Relaxed structures: NiCu3

Films of NiCu3 with (100) faces were cut to different thicknesses. Each has the bulk's composition, and bare surfaces. The in-plane lattice was held at the bulk's, and all atoms relaxed.

The (100) surface of NiCu3 (I4/mmm), 3.6 Å film, relaxed in r2SCAN:
16
Lattice="13.9662 0 0 0 3.5694 0 0 0 14.779" pbc="T T F"
Cu 0 0 6.286
Cu 1.816 1.785 6.344
Cu 12.15 1.785 6.344
Cu 3.614 0 6.527
Cu 10.352 0 6.527
Cu 6.983 0 6.76
Ni 5.282 1.785 6.805
Ni 8.684 1.785 6.805
Ni 1.701 0 7.974
Ni 12.265 0 7.974
Cu 0 1.785 8.019
Cu 3.369 1.785 8.252
Cu 10.597 1.785 8.252
Cu 5.167 0 8.435
Cu 8.799 0 8.435
Cu 6.983 1.785 8.493

The (100) surface of NiCu3 (I4/mmm), 3.6 Å film, relaxed in PBEsol:
16
Lattice="13.9263 0 0 0 3.5576 0 0 0 14.779" pbc="T T F"
Cu 0 0 6.299
Cu 1.807 1.779 6.354
Cu 12.12 1.779 6.354
Cu 3.598 0 6.527
Cu 10.329 0 6.527
Cu 6.963 0 6.748
Ni 5.265 1.779 6.793
Ni 8.662 1.779 6.793
Ni 1.698 0 7.986
Ni 12.228 0 7.986
Cu 0 1.779 8.031
Cu 3.365 1.779 8.252
Cu 10.561 1.779 8.252
Cu 5.157 0 8.425
Cu 8.77 0 8.425
Cu 6.963 1.779 8.48

The (100) surface of NiCu3 (I4/mmm), 5.3 Å film, relaxed in r2SCAN:
24
Lattice="13.9662 0 0 0 3.5694 0 0 0 16.5577" pbc="T T F"
Cu 3.546 0 6.515
Cu 6.983 0 6.468
Cu 10.42 0 6.515
Ni 5.275 1.785 6.539
Ni 8.691 1.785 6.539
Cu 0 0 6.591
Cu 1.786 1.785 6.563
Cu 12.18 1.785 6.563
Ni 1.805 0 8.279
Cu 5.28 0 8.279
Cu 8.686 0 8.279
Ni 12.161 0 8.279
Cu 0 1.785 8.279
Cu 3.556 1.785 8.279
Cu 6.983 1.785 8.279
Cu 10.41 1.785 8.279
Cu 0 0 9.967
Cu 3.546 0 10.043
Cu 10.42 0 10.043
Cu 1.786 1.785 9.995
Ni 5.275 1.785 10.019
Ni 8.691 1.785 10.019
Cu 12.18 1.785 9.995
Cu 6.983 0 10.09

The (100) surface of NiCu3 (I4/mmm), 5.3 Å film, relaxed in PBEsol:
24
Lattice="13.9263 0 0 0 3.5576 0 0 0 16.5577" pbc="T T F"
Cu 3.53 0 6.519
Cu 6.963 0 6.476
Cu 10.396 0 6.519
Ni 5.256 1.779 6.546
Ni 8.671 1.779 6.546
Cu 0 0 6.588
Cu 1.775 1.779 6.563
Cu 12.151 1.779 6.563
Ni 1.794 0 8.279
Cu 5.26 0 8.279
Cu 8.666 0 8.279
Ni 12.133 0 8.279
Cu 0 1.779 8.279
Cu 3.537 1.779 8.279
Cu 6.963 1.779 8.279
Cu 10.39 1.779 8.279
Cu 0 0 9.97
Cu 3.53 0 10.039
Cu 10.396 0 10.039
Cu 1.775 1.779 9.995
Ni 5.256 1.779 10.011
Ni 8.671 1.779 10.011
Cu 12.151 1.779 9.995
Cu 6.963 0 10.082

The (100) surface of NiCu3 (I4/mmm), 7.1 Å film, relaxed in r2SCAN:
32
Lattice="13.9662 0 0 0 3.5694 0 0 0 18.3363" pbc="T T F"
Cu 0 0 6.479
Cu 3.592 0 6.515
Cu 10.374 0 6.515
Cu 1.812 1.785 6.491
Cu 12.154 1.785 6.491
Cu 6.983 0 6.575
Ni 5.302 1.785 6.627
Ni 8.664 1.785 6.627
Ni 1.778 0 8.176
Ni 12.188 0 8.176
Cu 0 1.785 8.171
Cu 5.257 0 8.347
Cu 8.709 0 8.347
Cu 3.525 1.785 8.27
Cu 10.441 1.785 8.27
Cu 6.983 1.785 8.383
Cu 0 0 9.953
Cu 1.726 1.785 9.99
Cu 12.24 1.785 9.99
Cu 3.458 0 10.066
Cu 10.508 0 10.066
Cu 6.983 0 10.166
Ni 5.205 1.785 10.161
Ni 8.761 1.785 10.161
Ni 1.681 0 11.709
Ni 12.285 0 11.709
Cu 5.171 0 11.845
Cu 8.795 0 11.845
Cu 0 1.785 11.762
Cu 3.391 1.785 11.821
Cu 10.575 1.785 11.821
Cu 6.983 1.785 11.857

The (100) surface of NiCu3 (I4/mmm), 7.1 Å film, relaxed in PBEsol:
32
Lattice="13.9263 0 0 0 3.5576 0 0 0 18.3363" pbc="T T F"
Cu 0 0 6.489
Cu 3.574 0 6.522
Cu 10.352 0 6.522
Cu 1.801 1.779 6.5
Cu 12.125 1.779 6.5
Cu 6.963 0 6.575
Ni 5.282 1.779 6.63
Ni 8.645 1.779 6.63
Ni 1.77 0 8.186
Ni 12.156 0 8.186
Cu 0 1.779 8.182
Cu 5.24 0 8.344
Cu 8.686 0 8.344
Cu 3.511 1.779 8.274
Cu 10.415 1.779 8.274
Cu 6.963 1.779 8.378
Cu 0 0 9.958
Cu 1.723 1.779 9.992
Cu 12.204 1.779 9.992
Cu 3.452 0 10.062
Cu 10.475 0 10.062
Cu 6.963 0 10.154
Ni 5.193 1.779 10.151
Ni 8.733 1.779 10.151
Ni 1.682 0 11.706
Ni 12.245 0 11.706
Cu 5.162 0 11.836
Cu 8.764 0 11.836
Cu 0 1.779 11.761
Cu 3.389 1.779 11.815
Cu 6.963 1.779 11.847
Cu 10.537 1.779 11.815

The (100) surface of NiCu3 (I4/mmm), 8.9 Å film, relaxed in r2SCAN:
40
Lattice="13.9662 0 0 0 3.5694 0 0 0 20.115" pbc="T T F"
Cu 0 0 6.537
Cu 3.52 0 6.51
Cu 6.983 0 6.506
Cu 10.446 0 6.51
Cu 1.76 1.785 6.524
Cu 12.206 1.785 6.524
Ni 5.247 1.785 6.575
Ni 8.719 1.785 6.575
Ni 1.758 0 8.243
Ni 12.208 0 8.243
Cu 5.241 0 8.279
Cu 8.725 0 8.279
Cu 0 1.785 8.261
Cu 3.495 1.785 8.266
Cu 6.983 1.785 8.281
Cu 10.471 1.785 8.266
Cu 0 0 10.057
Cu 3.484 0 10.057
Cu 6.983 0 10.057
Cu 10.483 0 10.057
Cu 1.745 1.785 10.057
Ni 5.229 1.785 10.057
Ni 8.737 1.785 10.057
Cu 12.221 1.785 10.057
Cu 5.241 0 11.836
Cu 8.725 0 11.836
Cu 3.495 1.785 11.849
Cu 6.983 1.785 11.834
Cu 10.471 1.785 11.849
Ni 1.758 0 11.872
Ni 12.208 0 11.872
Cu 0 1.785 11.854
Ni 5.247 1.785 13.54
Ni 8.719 1.785 13.54
Cu 0 0 13.578
Cu 3.52 0 13.605
Cu 6.983 0 13.609
Cu 10.446 0 13.605
Cu 1.76 1.785 13.591
Cu 12.206 1.785 13.591

The (100) surface of NiCu3 (I4/mmm), 8.9 Å film, relaxed in PBEsol:
40
Lattice="13.9263 0 0 0 3.5576 0 0 0 20.115" pbc="T T F"
Cu 0 0 6.545
Cu 3.509 0 6.521
Cu 6.963 0 6.517
Cu 10.417 0 6.521
Cu 1.754 1.779 6.535
Cu 12.172 1.779 6.535
Ni 5.232 1.779 6.585
Ni 8.694 1.779 6.585
Ni 1.752 0 8.251
Cu 5.225 0 8.285
Cu 8.701 0 8.285
Ni 12.174 0 8.251
Cu 0 1.779 8.268
Cu 3.484 1.779 8.273
Cu 6.963 1.779 8.288
Cu 10.442 1.779 8.273
Cu 0 0 10.057
Cu 3.473 0 10.057
Cu 6.963 0 10.057
Cu 10.453 0 10.057
Cu 1.74 1.779 10.057
Ni 5.214 1.779 10.057
Ni 8.712 1.779 10.057
Cu 12.186 1.779 10.057
Cu 5.225 0 11.83
Cu 8.701 0 11.83
Cu 0 1.779 11.847
Cu 3.484 1.779 11.842
Cu 6.963 1.779 11.827
Cu 10.442 1.779 11.842
Ni 1.752 0 11.864
Ni 12.174 0 11.864
Ni 5.232 1.779 13.53
Ni 8.694 1.779 13.53
Cu 0 0 13.57
Cu 3.509 0 13.594
Cu 6.963 0 13.598
Cu 10.417 0 13.594
Cu 1.754 1.779 13.58
Cu 12.172 1.779 13.58
